Relaxed structures: InSb

A uniaxial stress strained InSb along [001]. Positive strain is tensile. The atoms and the rest of the lattice relaxed, so that the only stress is the imposed one.

InSb (F-43m), -0.5% uniaxial strain along [001], relaxed in PBE (VASP):
{"group": "I-4m2", "cell": {"a": 4.701, "c": 6.603}, "sites": [["In", "2a", 0, 0, 0], ["Sb", "2c", 0, 0.5, 0.25]]}

InSb (F-43m), +0.5% uniaxial strain along [001], relaxed in PBE (VASP):
{"group": "I-4m2", "cell": {"a": 4.684, "c": 6.669}, "sites": [["In", "2a", 0, 0, 0], ["Sb", "2c", 0, 0.5, 0.25]]}

InSb (F-43m), +1% uniaxial strain along [001], relaxed in PBE (VASP):
{"group": "I-4m2", "cell": {"a": 4.676, "c": 6.702}, "sites": [["In", "2a", 0, 0, 0], ["Sb", "2c", 0, 0.5, 0.25]]}

InSb (F-43m), +1% uniaxial strain along [001], other dimensions held, relaxed in PBE (VASP):
{"group": "I-4m2", "cell": {"a": 4.692, "c": 6.702}, "sites": [["In", "2a", 0, 0, 0], ["Sb", "2c", 0, 0.5, 0.25]]}
